Relaxed structures: Ta3Nb2Mo2P7

In Ta3Nb2Mo2P7, one Nb atom in 6 (site 2 of 2) was replaced by Zr or Hf. All runs used one cell of 42 atoms, in which the atoms and the lattice relaxed.

Ta3Nb2Mo2P7 (P3m1), relaxed in HSE06:
{"group": "P3m1", "cell": {"a": 3.273, "c": 22.909}, "sites": [["Mo", "1a", 0, 0, 0.2877], ["Mo", "1a", 0, 0, 0.5695], ["Nb", "1a", 0, 0, 0.1469], ["Nb", "1a", 0, 0, 0.8558], ["P", "1b", "1/3", "2/3", 0.0745], ["P", "1b", "1/3", "2/3", 0.2194], ["P", "1b", "1/3", "2/3", 0.3557], ["P", "1b", "1/3", "2/3", 0.5013], ["P", "1b", "1/3", "2/3", 0.6377], ["P", "1b", "1/3", "2/3", 0.783], ["P", "1b", "1/3", "2/3", 0.9284], ["Ta", "1a", 0, 0, 0.0013], ["Ta", "1a", 0, 0, 0.4286], ["Ta", "1a", 0, 0, 0.7103]]}

Zr substituting for Nb (site 2 of 2) in Ta3Nb2Mo2P7 (P3m1), 1 in 6, relaxed in r2SCAN:
{"group": "P31m", "cell": {"a": 5.725, "c": 23.026}, "sites": [["Mo", "1a", 0, 0, 0.2882], ["Mo", "1a", 0, 0, 0.5684], ["Mo", "2b", "1/3", "2/3", 0.2882], ["Mo", "2b", "1/3", "2/3", 0.5685], ["Nb", "1a", 0, 0, 0.1477], ["Nb", "2b", "1/3", "2/3", 0.1475], ["Nb", "2b", "1/3", "2/3", 0.8558], ["P", "3c", 0, 0.3327, 0.0753], ["P", "3c", 0, 0.3327, 0.6366], ["P", "3c", 0, 0.3333, 0.3563], ["P", "3c", 0, 0.3334, 0.5002], ["P", "3c", 0, 0.3334, 0.2202], ["P", "3c", 0, 0.3386, 0.931], ["P", "3c", 0, 0.3386, 0.7804], ["Ta", "1a", 0, 0, 0.002], ["Ta", "1a", 0, 0, 0.4283], ["Ta", "1a", 0, 0, 0.7094], ["Ta", "2b", "1/3", "2/3", 0.0028], ["Ta", "2b", "1/3", "2/3", 0.4284], ["Ta", "2b", "1/3", "2/3", 0.7087], ["Zr", "1a", 0, 0, 0.8558]]}

Zr substituting for Nb (site 2 of 2) in Ta3Nb2Mo2P7 (P3m1), 1 in 6, relaxed in PBEsol:
{"group": "P31m", "cell": {"a": 5.661, "c": 23.012}, "sites": [["Mo", "1a", 0, 0, 0.288], ["Mo", "1a", 0, 0, 0.5685], ["Mo", "2b", "1/3", "2/3", 0.288], ["Mo", "2b", "1/3", "2/3", 0.5685], ["Nb", "1a", 0, 0, 0.1477], ["Nb", "2b", "1/3", "2/3", 0.1475], ["Nb", "2b", "1/3", "2/3", 0.8559], ["P", "3c", 0, 0.3325, 0.0754], ["P", "3c", 0, 0.3326, 0.6367], ["P", "3c", 0, 0.3333, 0.3561], ["P", "3c", 0, 0.3334, 0.5003], ["P", "3c", 0, 0.3334, 0.2199], ["P", "3c", 0, 0.3386, 0.9307], ["P", "3c", 0, 0.3386, 0.7809], ["Ta", "1a", 0, 0, 0.002], ["Ta", "1a", 0, 0, 0.4283], ["Ta", "1a", 0, 0, 0.7096], ["Ta", "2b", "1/3", "2/3", 0.0029], ["Ta", "2b", "1/3", "2/3", 0.4283], ["Ta", "2b", "1/3", "2/3", 0.7088], ["Zr", "1a", 0, 0, 0.8558]]}

Zr substituting for Nb (site 2 of 2) in Ta3Nb2Mo2P7 (P3m1), 1 in 6, relaxed in HSE06:
{"group": "P31m", "cell": {"a": 5.682, "c": 22.98}, "sites": [["Mo", "1a", 0, 0, 0.288], ["Mo", "1a", 0, 0, 0.5684], ["Mo", "2b", "1/3", "2/3", 0.288], ["Mo", "2b", "1/3", "2/3", 0.5684], ["Nb", "1a", 0, 0, 0.1478], ["Nb", "2b", "1/3", "2/3", 0.1477], ["Nb", "2b", "1/3", "2/3", 0.8559], ["P", "3c", 0, 0.3326, 0.0758], ["P", "3c", 0, 0.3327, 0.6362], ["P", "3c", 0, 0.3333, 0.3558], ["P", "3c", 0, 0.3334, 0.2203], ["P", "3c", 0, 0.3334, 0.5005], ["P", "3c", 0, 0.3386, 0.9308], ["P", "3c", 0, 0.3386, 0.7807], ["Ta", "1a", 0, 0, 0.0021], ["Ta", "1a", 0, 0, 0.4282], ["Ta", "1a", 0, 0, 0.7095], ["Ta", "2b", "1/3", "2/3", 0.0029], ["Ta", "2b", "1/3", "2/3", 0.4283], ["Ta", "2b", "1/3", "2/3", 0.7087], ["Zr", "1a", 0, 0, 0.8558]]}

Hf substituting for Nb (site 2 of 2) in Ta3Nb2Mo2P7 (P3m1), 1 in 6, relaxed in r2SCAN:
{"group": "P31m", "cell": {"a": 5.721, "c": 23.011}, "sites": [["Hf", "1a", 0, 0, 0.8558], ["Mo", "1a", 0, 0, 0.2881], ["Mo", "1a", 0, 0, 0.5687], ["Mo", "2b", "1/3", "2/3", 0.2881], ["Mo", "2b", "1/3", "2/3", 0.5687], ["Nb", "1a", 0, 0, 0.1474], ["Nb", "2b", "1/3", "2/3", 0.1473], ["Nb", "2b", "1/3", "2/3", 0.8558], ["P", "3c", 0, 0.3328, 0.075], ["P", "3c", 0, 0.3329, 0.6369], ["P", "3c", 0, 0.3333, 0.3563], ["P", "3c", 0, 0.3334, 0.22], ["P", "3c", 0, 0.3334, 0.5004], ["P", "3c", 0, 0.337, 0.7809], ["P", "3c", 0, 0.3371, 0.9305], ["Ta", "1a", 0, 0, 0.0018], ["Ta", "1a", 0, 0, 0.4284], ["Ta", "1a", 0, 0, 0.7096], ["Ta", "2b", "1/3", "2/3", 0.0024], ["Ta", "2b", "1/3", "2/3", 0.4285], ["Ta", "2b", "1/3", "2/3", 0.7091]]}

Hf substituting for Nb (site 2 of 2) in Ta3Nb2Mo2P7 (P3m1), 1 in 6, relaxed in PBEsol:
{"group": "P31m", "cell": {"a": 5.658, "c": 22.998}, "sites": [["Hf", "1a", 0, 0, 0.8558], ["Mo", "1a", 0, 0, 0.2879], ["Mo", "1a", 0, 0, 0.5687], ["Mo", "2b", "1/3", "2/3", 0.288], ["Mo", "2b", "1/3", "2/3", 0.5687], ["Nb", "1a", 0, 0, 0.1475], ["Nb", "2b", "1/3", "2/3", 0.1473], ["Nb", "2b", "1/3", "2/3", 0.8559], ["P", "3c", 0, 0.3326, 0.0752], ["P", "3c", 0, 0.3328, 0.637], ["P", "3c", 0, 0.3333, 0.3561], ["P", "3c", 0, 0.3334, 0.5005], ["P", "3c", 0, 0.3334, 0.2198], ["P", "3c", 0, 0.3373, 0.7813], ["P", "3c", 0, 0.3373, 0.9303], ["Ta", "1a", 0, 0, 0.0018], ["Ta", "1a", 0, 0, 0.4283], ["Ta", "1a", 0, 0, 0.7098], ["Ta", "2b", "1/3", "2/3", 0.0025], ["Ta", "2b", "1/3", "2/3", 0.4284], ["Ta", "2b", "1/3", "2/3", 0.7091]]}

Hf substituting for Nb (site 2 of 2) in Ta3Nb2Mo2P7 (P3m1), 1 in 6, relaxed in HSE06:
{"group": "P31m", "cell": {"a": 5.68, "c": 22.968}, "sites": [["Hf", "1a", 0, 0, 0.8559], ["Mo", "1a", 0, 0, 0.288], ["Mo", "1a", 0, 0, 0.5685], ["Mo", "2b", "1/3", "2/3", 0.288], ["Mo", "2b", "1/3", "2/3", 0.5686], ["Nb", "1a", 0, 0, 0.1477], ["Nb", "2b", "1/3", "2/3", 0.1475], ["Nb", "2b", "1/3", "2/3", 0.8559], ["P", "3c", 0, 0.3327, 0.0756], ["P", "3c", 0, 0.3328, 0.6364], ["P", "3c", 0, 0.3333, 0.3558], ["P", "3c", 0, 0.3334, 0.2202], ["P", "3c", 0, 0.3334, 0.5006], ["P", "3c", 0, 0.3377, 0.781], ["P", "3c", 0, 0.3377, 0.9305], ["Ta", "1a", 0, 0, 0.0019], ["Ta", "1a", 0, 0, 0.4283], ["Ta", "1a", 0, 0, 0.7096], ["Ta", "2b", "1/3", "2/3", 0.0026], ["Ta", "2b", "1/3", "2/3", 0.4284], ["Ta", "2b", "1/3", "2/3", 0.709]]}
